Monoclinic Au3Sn3Si from first principles

This crystal was built from Ni3Sn4 (C2/m) by replacing 25% of the Sn by Si in an ordered pattern, then replacing Ni by Au.

The geometry is from r2SCAN (VASP, 450 eV cutoff) under symmetry constraints. Values from PBEsol (VASP) and the machine-learned potential PET-OMat-S follow a separate relaxation.

Computing times, on virtual CPUs of a shared Intel Xeon server
Method | k-points | One run
r2SCAN (VASP) | 10×10×8 | not given
r2SCAN (GPAW) | 10×10×8 | 18 min on 8 CPUs
PBEsol (VASP) | 10×10×8 | not given
r2SCAN+rVV10 (VASP) | 10×10×8 | not given
PET-OMat-S | n/a | under 1 s on 1 CPU
One run is the wall time to compute the 7-atom cell from scratch, at fixed geometry with those k-points, plus any analysis of its bands, orbitals and charges, which differs between methods.

An atom moved by 0.8 Å as the cell relaxed, so its bonds may not be those that it was built with. The cell's proportions changed by 43% as it relaxed. The density of states is a broadened average over interpolated bands, and can be 20% or more from the value at the Fermi level itself.

Monoclinic, Cm (No. 8), with a = 13.451 Å, b = 4.114 Å, c = 5.751 Å, β = 94.5°
Au 2a (0.9969, 0, 0.979), 2a (0.8240, 0, 0.252), 2a (0.1685, 0, 0.735)
Si 2a (0.5528, 0, 0.737)
Sn 2a (0.4646, 0, 0.307), 2a (0.8050, 0, 0.734), 2a (0.1882, 0, 0.256)

Property | Method and value
Formation energy (eV/atom) | r2SCAN gives −0.025, PBEsol gives −0.110, PET-OMat-S gives −0.078
Volume per atom (Å³) | r2SCAN gives 22.66, PBEsol gives 22.14, PET-OMat-S gives 23.45
Bulk modulus (GPa) | PET-OMat-S gives 64
Density of states at E_F (states/eV per atom) | r2SCAN gives 0.33, PBEsol gives 0.35

It has no band gap in r2SCAN.

At 0 K, PET-OMat-S finds no imaginary vibration in a supercell of 56 atoms.